Relaxed structures: TiV2Se6

In a sheet of TiV2Se6, one V atom in 6 was replaced by Fe or Bi. All runs used one cell of 27 atoms, in which the atoms and the in-plane lattice relaxed.

A sheet of TiV2Se6, spin-polarized, relaxed in PBEsol:
27
Lattice="9.9976 0 0 -4.9988 8.6639 0 0 0 16.1921" pbc="T T F"
Se 0 1.981 6.539
Se 3.333 1.981 6.539
Se 6.665 1.981 6.539
Se -1.666 4.824 6.504
Se 1.666 4.824 6.504
Se 4.999 4.824 6.504
Se -3.333 7.654 6.521
Se 0 7.654 6.521
Se 3.333 7.654 6.521
Ti 0 0 8.096
Ti 3.333 0 8.096
Ti 6.665 0 8.096
V -1.666 2.976 8.086
V 1.666 2.976 8.086
V 4.999 2.976 8.086
V 0 5.688 8.106
V 3.333 5.688 8.106
V 6.665 5.688 8.106
Se 1.666 1.01 9.671
Se 4.999 1.01 9.671
Se 8.331 1.01 9.671
Se 0 3.84 9.688
Se 3.333 3.84 9.688
Se 6.665 3.84 9.688
Se -1.666 6.683 9.653
Se 1.666 6.683 9.653
Se 4.999 6.683 9.653

Fe substituting for V in a sheet of TiV2Se6, 1 in 6, spin-polarized, relaxed in PBEsol:
27
Lattice="9.9234 0 0 -4.9617 8.6033 0 0 0 16.1921" pbc="T T F"
Se 0 1.953 6.526
Se 3.277 1.98 6.526
Se 6.646 1.98 6.526
Se -1.58 4.79 6.456
Se 1.58 4.79 6.456
Se -3.302 7.603 6.523
Se 3.302 7.603 6.523
Se 4.962 4.837 6.577
Se 0 7.499 6.605
V 4.962 2.965 8.039
Ti 3.301 0.063 8.085
Ti 6.622 0.063 8.085
V -1.541 3.014 8.091
V 1.541 3.014 8.091
Fe 0 5.504 8.089
V -3.104 5.653 8.112
V 3.104 5.653 8.112
Ti 4.962 8.546 8.15
Se -1.542 6.612 9.641
Se 1.542 6.612 9.641
Se 4.962 6.58 9.609
Se 1.657 1.013 9.688
Se 4.962 1.033 9.678
Se 8.266 1.013 9.688
Se 0 3.837 9.748
Se 3.294 3.816 9.664
Se 6.63 3.816 9.664

Bi substituting for V in a sheet of TiV2Se6, 1 in 6, spin-polarized, relaxed in PBEsol:
27
Lattice="10.3151 0 0 -5.1576 8.9274 0 0 0 16.1921" pbc="T T F"
Se 0 8.187 6.436
Se 3.511 2.062 6.499
Se 6.805 2.062 6.499
Se 5.158 4.88 6.461
Se 0 2.117 6.614
Se -1.958 4.847 6.586
Se 1.958 4.847 6.586
Se -3.409 7.819 6.558
Se 3.409 7.819 6.558
Ti 0 0.052 7.928
Ti 3.436 0.097 8.079
Ti 6.879 0.097 8.079
V 1.991 2.968 8.119
V 5.158 3.047 8.097
V 8.324 2.968 8.119
V 3.671 5.805 8.127
V 6.644 5.805 8.127
Bi 0 5.991 8.227
Se 1.662 1.003 9.596
Se 8.653 1.003 9.596
Se 0 3.658 9.594
Se 5.158 6.972 9.645
Se 5.158 1.018 9.655
Se 3.491 3.951 9.726
Se 6.825 3.951 9.726
Se -2.052 7.051 9.676
Se 2.052 7.051 9.676
